Relaxed structures: MgGeO3

In MgGeO3, one Ge atom in 8 was replaced by Zn or Nb. All runs used one cell of 40 atoms, in which the atoms and the lattice relaxed.

Zn substituting for Ge in MgGeO3 (R-3), 1 in 8, spin-polarized, relaxed in r2SCAN (VASP):
{"group": "R3", "cell": {"a": 9.927, "c": 13.731}, "sites": [["Ge", "3a", 0, 0, 0.6534], ["Ge", "9b", 0.0005, 0.5004, 0.3464], ["Ge", "9b", 0.0013, 0.4999, 0.654], ["Mg", "3a", 0, 0, 0.1452], ["Mg", "3a", 0, 0, 0.8583], ["Mg", "9b", 0.166, 0.3346, 0.1924], ["Mg", "9b", 0.1664, 0.832, 0.475], ["O", "9b", 0.0077, 0.1856, 0.0776], ["O", "9b", 0.0082, 0.6875, 0.0774], ["O", "9b", 0.0124, 0.1573, 0.7442], ["O", "9b", 0.0213, 0.8459, 0.5888], ["O", "9b", 0.023, 0.3461, 0.5892], ["O", "9b", 0.155, 0.6756, 0.5893], ["O", "9b", 0.1649, 0.1487, 0.2519], ["O", "9b", 0.1697, 0.4791, 0.0787], ["Zn", "3a", 0, 0, 0.348]]}

Zn substituting for Ge in MgGeO3 (R-3), 1 in 8, spin-polarized, relaxed in PBEsol (GPAW):
{"group": "R3", "cell": {"a": 9.975, "c": 13.79}, "sites": [["Ge", "3a", 0, 0, 0.6538], ["Ge", "9b", 0.0004, 0.5001, 0.346], ["Ge", "9b", 0.0009, 0.5001, 0.6542], ["Mg", "3a", 0, 0, 0.1451], ["Mg", "3a", 0, 0, 0.8591], ["Mg", "9b", 0.1661, 0.3347, 0.1932], ["Mg", "9b", 0.1664, 0.8324, 0.474], ["O", "9b", 0.0082, 0.688, 0.0777], ["O", "9b", 0.0083, 0.1863, 0.0777], ["O", "9b", 0.0125, 0.157, 0.7443], ["O", "9b", 0.0221, 0.8463, 0.5886], ["O", "9b", 0.0235, 0.3465, 0.5889], ["O", "9b", 0.1548, 0.6762, 0.5891], ["O", "9b", 0.1643, 0.1482, 0.2519], ["O", "9b", 0.1709, 0.4794, 0.0789], ["Zn", "3a", 0, 0, 0.3481]]}

Nb substituting for Ge in MgGeO3 (R-3), 1 in 8, spin-polarized, relaxed in r2SCAN (VASP):
{"group": "R3", "cell": {"a": 9.993, "c": 13.736}, "sites": [["Ge", "3a", 0, 0, 0.6519], ["Ge", "9b", 0.0007, 0.5003, 0.3468], ["Ge", "9b", 0.009, 0.5044, 0.6529], ["Mg", "3a", 0, 0, 0.1426], ["Mg", "3a", 0, 0, 0.857], ["Mg", "9b", 0.0021, 0.5012, 0.8589], ["Mg", "9b", 0.168, 0.3368, 0.476], ["Nb", "3a", 0, 0, 0.3519], ["O", "9b", 0.0063, 0.182, 0.0768], ["O", "9b", 0.0082, 0.6872, 0.0764], ["O", "9b", 0.0129, 0.1572, 0.7437], ["O", "9b", 0.0213, 0.8456, 0.5884], ["O", "9b", 0.0223, 0.3456, 0.5897], ["O", "9b", 0.1586, 0.6788, 0.5883], ["O", "9b", 0.1685, 0.4753, 0.0808], ["O", "9b", 0.1694, 0.1489, 0.2536]]}

Nb substituting for Ge in MgGeO3 (R-3), 1 in 8, spin-polarized, relaxed in PBEsol (GPAW):
{"group": "R3", "cell": {"a": 10.04, "c": 13.791}, "sites": [["Ge", "3a", 0, 0, 0.6524], ["Ge", "9b", 0.001, 0.5004, 0.3464], ["Ge", "9b", 0.0089, 0.5045, 0.6531], ["Mg", "3a", 0, 0, 0.1413], ["Mg", "3a", 0, 0, 0.8576], ["Mg", "9b", 0.0025, 0.5018, 0.8595], ["Mg", "9b", 0.1675, 0.3359, 0.4752], ["Nb", "3a", 0, 0, 0.351], ["O", "9b", 0.0069, 0.1834, 0.0773], ["O", "9b", 0.0086, 0.6878, 0.0768], ["O", "9b", 0.0126, 0.1567, 0.7439], ["O", "9b", 0.0217, 0.8455, 0.5883], ["O", "9b", 0.0222, 0.3451, 0.5895], ["O", "9b", 0.1587, 0.6797, 0.5881], ["O", "9b", 0.1671, 0.1466, 0.2538], ["O", "9b", 0.1724, 0.4782, 0.0807]]}
